Relaxed structures: Ca2MgAl3

In Ca2MgAl3, one Al atom in 24 was replaced by In or Sn. All runs used one cell of 48 atoms, in which the atoms and the lattice relaxed.

Ca2MgAl3 (R-3m), relaxed in PBEsol (our DFT code):
{"group": "R-3m", "cell": {"a": 5.739, "c": 14.015}, "sites": [["Al", "9d", 0, 0.5, 0.5], ["Ca", "6c", 0, 0, 0.3779], ["Mg", "3a", 0, 0, 0]]}

Ca2MgAl3 (R-3m), relaxed in r2SCAN+D3(BJ)-ATM (our DFT code):
{"group": "R-3m", "cell": {"a": 5.748, "c": 13.988}, "sites": [["Al", "9d", 0, 0.5, 0.5], ["Ca", "6c", 0, 0, 0.3777], ["Mg", "3a", 0, 0, 0]]}

Ca2MgAl3 (R-3m), relaxed in HSE03 (our DFT code):
{"group": "R-3m", "cell": {"a": 5.808, "c": 14.103}, "sites": [["Al", "9d", 0, 0.5, 0.5], ["Ca", "6c", 0, 0, 0.3776], ["Mg", "3a", 0, 0, 0]]}

Ca2MgAl3 (R-3m), relaxed in HSE06 (our DFT code):
{"group": "R-3m", "cell": {"a": 5.807, "c": 14.086}, "sites": [["Al", "9d", 0, 0.5, 0.5], ["Ca", "6c", 0, 0, 0.3777], ["Mg", "3a", 0, 0, 0]]}

Ca2MgAl3 (R-3m), relaxed in LDA (CP2K):
{"group": "R-3m", "cell": {"a": 5.681, "c": 13.904}, "sites": [["Al", "9d", 0, 0.5, 0.5], ["Ca", "6c", 0, 0, 0.3783], ["Mg", "3a", 0, 0, 0]]}

In substituting for Al in Ca2MgAl3 (R-3m), 1 in 24, relaxed in r2SCAN (our DFT code):
{"group": "C2/m", "cell": {"a": 19.914, "b": 11.572, "c": 11.535, "beta": 124.8}, "sites": [["Al", "2b", 0, 0.5, 0], ["Al", "2c", 0, 0, 0.5], ["Al", "2d", 0, 0.5, 0.5], ["Al", "4e", 0.25, 0.25, 0], ["Al", "4f", 0.25, 0.25, 0.5], ["Al", "8j", 0.1247, 0.375, 0.2491], ["Al", "8j", 0.1249, 0.375, 0.7499], ["Al", "8j", 0.125, 0.1249, 0.7501], ["Al", "8j", 0.1284, 0.1265, 0.2585], ["Ca", "4i", 0.1882, 0.5, 0.5605], ["Ca", "4i", 0.1888, 0.5, 0.0612], ["Ca", "4i", 0.1892, 0, 0.5629], ["Ca", "4i", 0.1899, 0, 0.0617], ["Ca", "8j", 0.0612, 0.2502, 0.4394], ["Ca", "8j", 0.0615, 0.2514, 0.9381], ["In", "2a", 0, 0, 0], ["Mg", "4i", 0.0001, 0.5, 0.2501], ["Mg", "4i", 0.0011, 0, 0.2542], ["Mg", "8j", 0.2499, 0.2498, 0.7504]]}

In substituting for Al in Ca2MgAl3 (R-3m), 1 in 24, relaxed in PBEsol (our DFT code):
{"group": "C2/m", "cell": {"a": 19.843, "b": 11.49, "c": 11.484, "beta": 124.97}, "sites": [["Al", "2b", 0, 0.5, 0], ["Al", "2c", 0, 0, 0.5], ["Al", "2d", 0, 0.5, 0.5], ["Al", "4e", 0.25, 0.25, 0], ["Al", "4f", 0.25, 0.25, 0.5], ["Al", "8j", 0.1247, 0.375, 0.2491], ["Al", "8j", 0.1249, 0.375, 0.7499], ["Al", "8j", 0.125, 0.125, 0.7501], ["Al", "8j", 0.1282, 0.1261, 0.2582], ["Ca", "4i", 0.1884, 0.5, 0.5603], ["Ca", "4i", 0.189, 0.5, 0.061], ["Ca", "4i", 0.1894, 0, 0.5627], ["Ca", "4i", 0.1899, 0, 0.0615], ["Ca", "8j", 0.0611, 0.2502, 0.4396], ["Ca", "8j", 0.0614, 0.2513, 0.9383], ["In", "2a", 0, 0, 0], ["Mg", "4i", 0.0001, 0.5, 0.2502], ["Mg", "4i", 0.001, 0, 0.2541], ["Mg", "8j", 0.25, 0.2498, 0.7504]]}

In substituting for Al in Ca2MgAl3 (R-3m), 1 in 24, relaxed in HSE03 (our DFT code):
{"group": "C2/m", "cell": {"a": 19.988, "b": 11.626, "c": 11.583, "beta": 124.72}, "sites": [["Al", "2b", 0, 0.5, 0], ["Al", "2c", 0, 0, 0.5], ["Al", "2d", 0, 0.5, 0.5], ["Al", "4e", 0.25, 0.25, 0], ["Al", "4f", 0.25, 0.25, 0.5], ["Al", "8j", 0.1246, 0.375, 0.249], ["Al", "8j", 0.1249, 0.375, 0.75], ["Al", "8j", 0.125, 0.125, 0.75], ["Al", "8j", 0.1286, 0.1263, 0.2589], ["Ca", "4i", 0.1882, 0.5, 0.5604], ["Ca", "4i", 0.1889, 0.5, 0.0612], ["Ca", "4i", 0.1892, 0, 0.563], ["Ca", "4i", 0.1899, 0, 0.0617], ["Ca", "8j", 0.0612, 0.2502, 0.4395], ["Ca", "8j", 0.0616, 0.2515, 0.938], ["In", "2a", 0, 0, 0], ["Mg", "4i", 0.0001, 0.5, 0.2502], ["Mg", "4i", 0.0011, 0, 0.2544], ["Mg", "8j", 0.2499, 0.2497, 0.7505]]}

In substituting for Al in Ca2MgAl3 (R-3m), 1 in 24, relaxed in HSE06 (our DFT code):
{"group": "C2/m", "cell": {"a": 19.966, "b": 11.624, "c": 11.573, "beta": 124.67}, "sites": [["Al", "2b", 0, 0.5, 0], ["Al", "2c", 0, 0, 0.5], ["Al", "2d", 0, 0.5, 0.5], ["Al", "4e", 0.25, 0.25, 0], ["Al", "4f", 0.25, 0.25, 0.5], ["Al", "8j", 0.1246, 0.375, 0.2489], ["Al", "8j", 0.1249, 0.375, 0.75], ["Al", "8j", 0.125, 0.125, 0.7499], ["Al", "8j", 0.1286, 0.1262, 0.2589], ["Ca", "4i", 0.1882, 0.5, 0.5604], ["Ca", "4i", 0.1889, 0.5, 0.0612], ["Ca", "4i", 0.1892, 0, 0.563], ["Ca", "4i", 0.1899, 0, 0.0617], ["Ca", "8j", 0.0611, 0.2502, 0.4395], ["Ca", "8j", 0.0615, 0.2515, 0.9381], ["In", "2a", 0, 0, 0], ["Mg", "4i", 0.0001, 0.5, 0.2502], ["Mg", "4i", 0.0011, 0, 0.2544], ["Mg", "8j", 0.2499, 0.2497, 0.7505]]}

In substituting for Al in Ca2MgAl3 (R-3m), 1 in 24, relaxed in LDA (CP2K):
{"group": "C2/m", "cell": {"a": 19.671, "b": 11.367, "c": 11.384, "beta": 125.06}, "sites": [["Al", "2b", 0, 0.5, 0], ["Al", "2c", 0, 0, 0.5], ["Al", "2d", 0, 0.5, 0.5], ["Al", "4e", 0.25, 0.25, 0], ["Al", "4f", 0.25, 0.25, 0.5], ["Al", "8j", 0.1246, 0.3749, 0.249], ["Al", "8j", 0.125, 0.375, 0.7499], ["Al", "8j", 0.1252, 0.1251, 0.7503], ["Al", "8j", 0.1281, 0.1263, 0.2587], ["Ca", "4i", 0.1887, 0.5, 0.5602], ["Ca", "4i", 0.189, 0.5, 0.0605], ["Ca", "4i", 0.1896, 0, 0.5626], ["Ca", "4i", 0.1896, 0, 0.0612], ["Ca", "8j", 0.0608, 0.2502, 0.4396], ["Ca", "8j", 0.061, 0.2507, 0.9388], ["In", "2a", 0, 0, 0], ["Mg", "4i", 0.0001, 0.5, 0.2503], ["Mg", "4i", 0.0005, 0, 0.2536], ["Mg", "8j", 0.2499, 0.2501, 0.2498]]}

Sn substituting for Al in Ca2MgAl3 (R-3m), 1 in 24, relaxed in r2SCAN (our DFT code):
{"group": "C2/m", "cell": {"a": 19.876, "b": 11.552, "c": 11.544, "beta": 124.55}, "sites": [["Al", "2b", 0, 0.5, 0], ["Al", "2c", 0, 0, 0.5], ["Al", "2d", 0, 0.5, 0.5], ["Al", "4e", 0.25, 0.25, 0], ["Al", "4f", 0.25, 0.25, 0.5], ["Al", "8j", 0.1242, 0.3733, 0.2486], ["Al", "8j", 0.1248, 0.1253, 0.7506], ["Al", "8j", 0.125, 0.3751, 0.7499], ["Al", "8j", 0.1294, 0.1261, 0.2611], ["Ca", "4i", 0.1881, 0.5, 0.56], ["Ca", "4i", 0.1887, 0.5, 0.0608], ["Ca", "4i", 0.1891, 0, 0.0619], ["Ca", "4i", 0.1896, 0, 0.5635], ["Ca", "8j", 0.061, 0.25, 0.9386], ["Ca", "8j", 0.0612, 0.2502, 0.4395], ["Mg", "4i", 0.0001, 0.5, 0.25], ["Mg", "4i", 0.002, 0, 0.2556], ["Mg", "8j", 0.25, 0.2498, 0.2496], ["Sn", "2a", 0, 0, 0]]}

Sn substituting for Al in Ca2MgAl3 (R-3m), 1 in 24, relaxed in PBEsol (our DFT code):
{"group": "C2/m", "cell": {"a": 19.808, "b": 11.469, "c": 11.492, "beta": 124.74}, "sites": [["Al", "2b", 0, 0.5, 0], ["Al", "2c", 0, 0, 0.5], ["Al", "2d", 0, 0.5, 0.5], ["Al", "4e", 0.25, 0.25, 0], ["Al", "4f", 0.25, 0.25, 0.5], ["Al", "8j", 0.1242, 0.3735, 0.2486], ["Al", "8j", 0.1248, 0.1253, 0.7506], ["Al", "8j", 0.125, 0.3751, 0.7498], ["Al", "8j", 0.1291, 0.1258, 0.2607], ["Ca", "4i", 0.1883, 0.5, 0.5598], ["Ca", "4i", 0.1889, 0.5, 0.0606], ["Ca", "4i", 0.1891, 0, 0.0616], ["Ca", "4i", 0.1897, 0, 0.5632], ["Ca", "8j", 0.0609, 0.2499, 0.9388], ["Ca", "8j", 0.0611, 0.2502, 0.4396], ["Mg", "4i", 0.0001, 0.5, 0.25], ["Mg", "4i", 0.002, 0, 0.2556], ["Mg", "8j", 0.2499, 0.2498, 0.2496], ["Sn", "2a", 0, 0, 0]]}

Sn substituting for Al in Ca2MgAl3 (R-3m), 1 in 24, relaxed in r2SCAN+D3(BJ)-ATM (our DFT code):
{"group": "C2/m", "cell": {"a": 19.779, "b": 11.491, "c": 11.484, "beta": 124.59}, "sites": [["Al", "2b", 0, 0.5, 0], ["Al", "2c", 0, 0, 0.5], ["Al", "2d", 0, 0.5, 0.5], ["Al", "4e", 0.25, 0.25, 0], ["Al", "4f", 0.25, 0.25, 0.5], ["Al", "8j", 0.1243, 0.3735, 0.2487], ["Al", "8j", 0.1248, 0.1252, 0.7506], ["Al", "8j", 0.1249, 0.3751, 0.7499], ["Al", "8j", 0.1293, 0.1261, 0.261], ["Ca", "4i", 0.1882, 0.5, 0.5599], ["Ca", "4i", 0.1888, 0.5, 0.0607], ["Ca", "4i", 0.1891, 0, 0.0618], ["Ca", "4i", 0.1896, 0, 0.5635], ["Ca", "8j", 0.061, 0.25, 0.9387], ["Ca", "8j", 0.0612, 0.2502, 0.4396], ["Mg", "4i", 0.0001, 0.5, 0.25], ["Mg", "4i", 0.002, 0, 0.2556], ["Mg", "8j", 0.25, 0.2498, 0.2496], ["Sn", "2a", 0, 0, 0]]}

Sn substituting for Al in Ca2MgAl3 (R-3m), 1 in 24, relaxed in HSE03 (our DFT code):
{"group": "C2/m", "cell": {"a": 19.946, "b": 11.598, "c": 11.593, "beta": 124.45}, "sites": [["Al", "2b", 0, 0.5, 0], ["Al", "2c", 0, 0, 0.5], ["Al", "2d", 0, 0.5, 0.5], ["Al", "4e", 0.25, 0.25, 0], ["Al", "4f", 0.25, 0.25, 0.5], ["Al", "8j", 0.124, 0.373, 0.2484], ["Al", "8j", 0.1247, 0.1254, 0.7505], ["Al", "8j", 0.125, 0.3751, 0.7498], ["Al", "8j", 0.1294, 0.1259, 0.2612], ["Ca", "4i", 0.1882, 0.5, 0.56], ["Ca", "4i", 0.1887, 0.5, 0.0607], ["Ca", "4i", 0.189, 0, 0.0619], ["Ca", "4i", 0.1896, 0, 0.5636], ["Ca", "8j", 0.0611, 0.25, 0.9385], ["Ca", "8j", 0.0612, 0.2502, 0.4395], ["Mg", "4i", 0.0001, 0.5, 0.2501], ["Mg", "4i", 0.002, 0, 0.2557], ["Mg", "8j", 0.2499, 0.2498, 0.2496], ["Sn", "2a", 0, 0, 0]]}

Sn substituting for Al in Ca2MgAl3 (R-3m), 1 in 24, relaxed in HSE06 (our DFT code):
{"group": "C2/m", "cell": {"a": 19.924, "b": 11.596, "c": 11.584, "beta": 124.4}, "sites": [["Al", "2b", 0, 0.5, 0], ["Al", "2c", 0, 0, 0.5], ["Al", "2d", 0, 0.5, 0.5], ["Al", "4e", 0.25, 0.25, 0], ["Al", "4f", 0.25, 0.25, 0.5], ["Al", "8j", 0.1239, 0.3728, 0.2483], ["Al", "8j", 0.1246, 0.1255, 0.7504], ["Al", "8j", 0.1249, 0.375, 0.7498], ["Al", "8j", 0.1294, 0.1258, 0.2612], ["Ca", "4i", 0.1882, 0.5, 0.5599], ["Ca", "4i", 0.1888, 0.5, 0.0607], ["Ca", "4i", 0.1891, 0, 0.0619], ["Ca", "4i", 0.1896, 0, 0.5636], ["Ca", "8j", 0.061, 0.2499, 0.9386], ["Ca", "8j", 0.0612, 0.2502, 0.4395], ["Mg", "4i", 0.0001, 0.5, 0.2502], ["Mg", "4i", 0.002, 0, 0.2557], ["Mg", "8j", 0.2499, 0.2498, 0.2495], ["Sn", "2a", 0, 0, 0]]}

Sn substituting for Al in Ca2MgAl3 (R-3m), 1 in 24, relaxed in LDA (CP2K):
{"group": "C2/m", "cell": {"a": 19.653, "b": 11.351, "c": 11.397, "beta": 124.87}, "sites": [["Al", "2b", 0, 0.5, 0], ["Al", "2c", 0, 0, 0.5], ["Al", "2d", 0, 0.5, 0.5], ["Al", "4e", 0.25, 0.25, 0], ["Al", "4f", 0.25, 0.25, 0.5], ["Al", "8j", 0.1243, 0.3737, 0.2487], ["Al", "8j", 0.1249, 0.1252, 0.7507], ["Al", "8j", 0.125, 0.3751, 0.7499], ["Al", "8j", 0.1294, 0.126, 0.2613], ["Ca", "4i", 0.1885, 0.5, 0.5597], ["Ca", "4i", 0.1889, 0.5, 0.0603], ["Ca", "4i", 0.189, 0, 0.0614], ["Ca", "4i", 0.1899, 0, 0.5631], ["Ca", "8j", 0.0607, 0.2498, 0.939], ["Ca", "8j", 0.061, 0.2503, 0.4398], ["Mg", "4i", 0.0001, 0.5, 0.2501], ["Mg", "4i", 0.0022, 0, 0.2563], ["Mg", "8j", 0.25, 0.25, 0.7501], ["Sn", "2a", 0, 0, 0]]}
